Relaxed structures: Ga3P2As

Films of Ga3P2As with (11-20) faces were cut to different thicknesses. Each has the bulk's composition, and bare surfaces. Indices refer to the conventional cell of the ordered crystal (P3m1). On the cubic axes of the simpler crystal in which P and As aren't told apart, (11-20) is of the type {110}. The in-plane lattice was held at the bulk's, and all atoms relaxed.

The (11-20) surface of Ga3P2As (P3m1), 3.9 Å film, relaxed in LDA:
12
Lattice="9.4603 0 0 0 6.6879 0 0 0 14.9306" pbc="T T F"
As 5.402 0.944 6.176
P 2.23 3.19 6.344
P 8.561 5.385 6.34
Ga 3.249 1.3 7.182
Ga 0.124 3.517 7.214
Ga 6.449 5.727 7.198
Ga 0.124 0.173 7.717
Ga 6.449 2.383 7.732
Ga 3.249 4.644 7.748
P 8.561 2.041 8.59
P 2.23 6.534 8.586
As 5.402 4.288 8.754

The (11-20) surface of Ga3P2As (P3m1), 5.8 Å film, relaxed in LDA:
18
Lattice="9.4603 0 0 0 6.6879 0 0 0 16.8613" pbc="T T F"
As 5.534 1.162 6.194
P 2.334 3.342 6.325
P 8.72 5.577 6.328
Ga 6.474 5.739 6.815
Ga 3.227 1.28 6.86
Ga 0.107 3.505 6.881
Ga 6.203 1.997 8.431
P 8.566 2.061 8.431
Ga 2.953 4.27 8.431
As 5.401 4.296 8.431
P 2.247 6.533 8.431
Ga 9.346 6.512 8.431
Ga 3.227 1.28 10.001
Ga 0.107 3.505 9.98
Ga 6.474 5.739 10.047
P 2.334 3.342 10.536
P 8.72 5.577 10.533
As 5.534 1.162 10.667

The (11-20) surface of Ga3P2As (P3m1), 7.7 Å film, relaxed in LDA:
24
Lattice="9.4603 0 0 0 6.6879 0 0 0 18.7919" pbc="T T F"
As 5.522 1.157 6.147
P 2.345 3.349 6.337
P 8.723 5.578 6.331
Ga 6.497 5.791 6.892
Ga 3.26 1.32 6.96
Ga 0.148 3.549 6.984
Ga 6.272 2.091 8.277
Ga 3.021 4.354 8.343
Ga 9.383 6.582 8.345
P 8.608 2.112 8.477
As 5.446 4.352 8.471
P 2.268 6.581 8.479
As 5.446 1.008 10.321
P 2.268 3.237 10.313
P 8.608 5.456 10.315
Ga 3.021 1.01 10.449
Ga 9.383 3.238 10.447
Ga 6.272 5.434 10.515
Ga 0.148 0.205 11.808
Ga 3.26 4.664 11.832
Ga 6.497 2.447 11.9
P 2.345 0.005 12.455
P 8.723 2.234 12.461
As 5.522 4.501 12.644
